Tetragonal Sr2CaAu from first principles

The starting structure is a calculated one from the Alexandria database (agm003170183).

How was it computed?
We optimised the atoms and lattice with plane-wave r2SCAN in our DFT code, keeping the symmetry. For comparison we relaxed it with PBEsol (our DFT code).

Computing times, on virtual CPUs of a shared AMD EPYC server
Method | k-points | One run
r2SCAN (our DFT code) | 9×9×4 | 62 s on 1 CPU
PBEsol (our DFT code) | 9×9×4 | 33 s on 1 CPU
MS-B86bl (VASP) | 9×9×4 | not given
r2SCAN+rVV10 (our DFT code) | 9×9×4 | 36 s on 1 CPU
HSE06 (our DFT code) | 7×7×3 | 66 s on 2 CPUs
HISS (our DFT code) | 7×7×3 | 70 s on 2 CPUs
One run is the wall time to compute the 4-atom cell from scratch, at fixed geometry with those k-points, plus any analysis of its bands, orbitals and charges, which differs between methods.

The plasma energy is the unscreened one, from the bands' slopes on the Fermi surface, which was sampled on a fine grid of its own, and not on the k-mesh. It is not the plasmon's energy, which is shifted by transitions between bands. Among metals that have been measured, Drude fits to optical data mostly come within 10% of such values for simple and noble metals. They are up to about 40% lower for transition metals and their compounds, and lower still for strongly correlated ones. The mean over directions is a root mean square. Spin-orbit coupling can matter with Au: in tests on metals with 5d elements, it lowered the plasma energy by 5% typically and 17% at most. The resistivity is only the part that phonons cause in a perfect, ordered crystal, by the Boltzmann equation with harmonic phonons and no thermal expansion. In tests, half of 74 compounds measured 1.1 to 2 times r2SCAN's value, or 1.2 to 2.1 times PBEsol's, in part from their defects. A quarter measured more, carbides often several times as much, and a few about a third less than was computed. Spin-orbit coupling is left out, and can matter with Au: in tests with Ta, W, Re, Ir and Pt, leaving it out put the resistivity 4 to 36% low. The mean over directions is the inverse of the mean conductivity, and is near a polycrystal's value.

Where are the atoms?
data_Sr2CaAu
_symmetry_space_group_name_H-M 'P4mm'
_symmetry_Int_Tables_number 99
_cell_length_a 3.852
_cell_length_b 3.852
_cell_length_c 10.066
_cell_angle_alpha 90
_cell_angle_beta 90
_cell_angle_gamma 90
loop_
_atom_site_label
_atom_site_fract_x
_atom_site_fract_y
_atom_site_fract_z
Ca1 0 0 0.6508
Sr1 0 0 0.9959
Sr2 0.5 0.5 0.3378
Au1 0.5 0.5 0.8076

What does the calculation predict?
Property | r2SCAN | PBEsol
Formation energy (eV/atom) | −0.400 | −0.365
Volume per atom (Å³) | 37.33 | 35.51
Resistivity from phonons at 300 K (mean over directions), in μΩ cm | 17.4 | 19.8
Drude plasma energy (mean over directions), in eV | 3.57 | 3.54

It has no band gap in r2SCAN. It has none in HSE06 or HISS either.

What is known of its stability?
At 0 K, r2SCAN finds no imaginary vibration in a supercell of 128 atoms.